Relaxed structures: SnGe4STe4

Biaxial strain was applied to SnGe4STe4 in the (0001) plane. Positive strain is tensile. Indices refer to the conventional cell of the ordered crystal (R3m). The atoms and the rest of the lattice relaxed, so that the only stress is the imposed one.

SnGe4STe4 (R3m), +0.8% biaxial strain in the (0001) plane, relaxed in rev-vdW-DF2 (VASP):
{"group": "R3m", "cell": {"a": 4.225, "c": 52.946}, "sites": [["Ge", "3a", 0, 0, 0.0031], ["Ge", "3a", 0, 0, 0.2018], ["Ge", "3a", 0, 0, 0.6025], ["Ge", "3a", 0, 0, 0.8007], ["S", "3a", 0, 0, 0.0995], ["Sn", "3a", 0, 0, 0.4083], ["Te", "3a", 0, 0, 0.2973], ["Te", "3a", 0, 0, 0.4957], ["Te", "3a", 0, 0, 0.6979], ["Te", "3a", 0, 0, 0.8967]]}

SnGe4STe4 (R3m), +1.6% biaxial strain in the (0001) plane, relaxed in rev-vdW-DF2 (VASP):
{"group": "R3m", "cell": {"a": 4.259, "c": 52.501}, "sites": [["Ge", "3a", 0, 0, 0.0032], ["Ge", "3a", 0, 0, 0.2017], ["Ge", "3a", 0, 0, 0.6025], ["Ge", "3a", 0, 0, 0.8006], ["S", "3a", 0, 0, 0.0994], ["Sn", "3a", 0, 0, 0.4084], ["Te", "3a", 0, 0, 0.2974], ["Te", "3a", 0, 0, 0.4956], ["Te", "3a", 0, 0, 0.698], ["Te", "3a", 0, 0, 0.8967]]}

SnGe4STe4 (R3m), +2.4% biaxial strain in the (0001) plane, relaxed in rev-vdW-DF2 (VASP):
{"group": "R3m", "cell": {"a": 4.292, "c": 52.067}, "sites": [["Ge", "3a", 0, 0, 0.0032], ["Ge", "3a", 0, 0, 0.2017], ["Ge", "3a", 0, 0, 0.6025], ["Ge", "3a", 0, 0, 0.8005], ["S", "3a", 0, 0, 0.0994], ["Sn", "3a", 0, 0, 0.4085], ["Te", "3a", 0, 0, 0.2974], ["Te", "3a", 0, 0, 0.4956], ["Te", "3a", 0, 0, 0.6981], ["Te", "3a", 0, 0, 0.8967]]}

SnGe4STe4 (R3m), +2.4% biaxial strain in the (0001) plane, other dimensions held, relaxed in rev-vdW-DF2 (VASP):
{"group": "R3m", "cell": {"a": 4.292, "c": 53.382}, "sites": [["Ge", "3a", 0, 0, 0.0035], ["Ge", "3a", 0, 0, 0.2021], ["Ge", "3a", 0, 0, 0.6028], ["Ge", "3a", 0, 0, 0.8011], ["S", "3a", 0, 0, 0.0989], ["Sn", "3a", 0, 0, 0.4086], ["Te", "3a", 0, 0, 0.297], ["Te", "3a", 0, 0, 0.4954], ["Te", "3a", 0, 0, 0.6976], ["Te", "3a", 0, 0, 0.8964]]}
